Ru6RhAl7 (P4/mmm)

The starting structure is that of RuAl (Pm-3m), with 1/7 of the Ru replaced by Rh in one ordered arrangement.

Method
Structure relaxed by PBEsol in a DFT program. Relaxed separately: the machine-learned potential PET-OMat-S, r2SCAN and the hybrid HISS.

Computing times, on virtual CPUs of a shared AMD EPYC server
Method | k-points | One run
PBEsol | 11×11×2 | 41 s on 1 CPU
r2SCAN | 11×11×2 | 45 s on 1 CPU
HISS | 10×10×2 | 51 s on 6 CPUs
HSE06 | 10×10×2 | 55 s on 6 CPUs
PET-OMat-S | n/a | under 1 s on 1 CPU
PBEsol+DMFT (w2dynamics) | 12×12×2 | not given
One run is the wall time to compute the 14-atom cell from scratch, at fixed geometry with those k-points, plus any analysis of its bands, orbitals and charges, which differs between methods. DMFT's k-points and times are for primitive cells, which can have fewer atoms, and one run covers its bands and all the iterations of its loop.

HISS tends to make a metal's bands too wide and its moments too large, so a GGA is often nearer to measurement. HISS is a doubly range-separated hybrid on PBE, with exact exchange only at middle range. The density of states is a broadened average over interpolated bands, and can be 20% or more from the value at the Fermi level itself. The k-mesh alone can make changes of about 3% in the density of states, so its trend here is hardly resolved.

Structure
Tetragonal, P4/mmm (No. 123), with a = 2.974 Å, c = 20.840 Å
Al 1a (0, 0, 0), 2g (0, 0, 0.1429), 2g (0, 0, 0.2858), 2g (0, 0, 0.4270)
Ru 2h (1/2, 1/2, 0.0714), 2h (1/2, 1/2, 0.2142), 2h (1/2, 1/2, 0.3571)
Rh 1d (1/2, 1/2, 1/2)

Properties
Method | Formation energy (eV/atom) | Bulk modulus (GPa) | Density of states within 0.4 eV of E_F (states/eV per atom) | Shear modulus (GPa)
PBEsol | −0.704 | 219 | 0.69 | 116
PET-OMat-S | −0.700 | 194 | n/a | 99
r2SCAN | −0.789 | 220 | 0.66 | 118
HISS | n/a | 234 | 0.48 | 136

Stability
At 0 K, PBEsol finds no imaginary vibration at the zone centre.